Relaxed structures: NaNO2

In NaNO2, one Na atom in 8 was replaced by Zr or W. All runs used one cell of 32 atoms, in which the atoms and the lattice relaxed.

Zr substituting for Na in NaNO2 (Imm2), 1 in 8, spin-polarized, relaxed in PBEsol (VASP):
{"group": "Fmm2", "cell": {"a": 10.753, "b": 13.787, "c": 10.902}, "sites": [["N", "4a", 0, 0, 0.4439], ["N", "4a", 0, 0, 0.9237], ["N", "8c", 0, 0.2484, 0.4425], ["N", "16e", 0.2487, 0.1047, 0.6815], ["Na", "4a", 0, 0, 0.21], ["Na", "8c", 0, 0.243, 0.214], ["Na", "16e", 0.2484, 0.1236, 0.456], ["O", "8d", 0.0988, 0, 0.9857], ["O", "8d", 0.0992, 0, 0.5182], ["O", "16e", 0.099, 0.2493, 0.0055], ["O", "16e", 0.1376, 0.104, 0.7433], ["O", "16e", 0.1614, 0.1201, 0.2543], ["Zr", "4a", 0, 0, 0.6951]]}

W substituting for Na in NaNO2 (Imm2), 1 in 8, spin-polarized, relaxed in PBEsol (VASP):
32
Lattice="-5.3846 0 -5.3609 5.3848 0 -5.3612 -0.0001 -6.8339 5.3611" pbc="T T T"
Na 0.465 -1.684 -8.024
O -2.651 -1.302 -6.854
O -0.076 -3.415 -6.415
Na -2.311 -3.485 -5.351
N 0.611 -3.401 -5.35
O 0.297 -6.829 -4.276
O -0.076 -3.414 -4.285
O -2.653 -1.302 -3.846
O -2.735 -5.186 -3.636
O 2.649 -1.639 -3.636
N -1.961 -5.503 -2.673
N 3.424 -5.503 -2.667
Na 0.465 -5.141 -2.663
Na 0.464 -1.683 -2.676
N -1.961 -1.322 -2.667
N 3.424 -1.321 -2.673
O 2.649 -5.185 -1.704
O -2.735 -1.64 -1.703
O -2.651 -5.523 -1.493
O -0.076 -3.409 -1.054
O -0.386 -6.829 -1.02
N -4.399 -6.829 0.011
W -2.283 -6.829 0.011
N 0.424 -6.829 0.01
Na 3.266 -6.829 0.009
N 0.61 -3.423 0.011
Na -2.311 -3.34 0.011
O -0.385 -6.829 1.041
O -0.076 -3.41 1.076
O -2.653 -5.523 1.515
Na 0.464 -5.141 2.685
O 0.296 -6.829 4.298
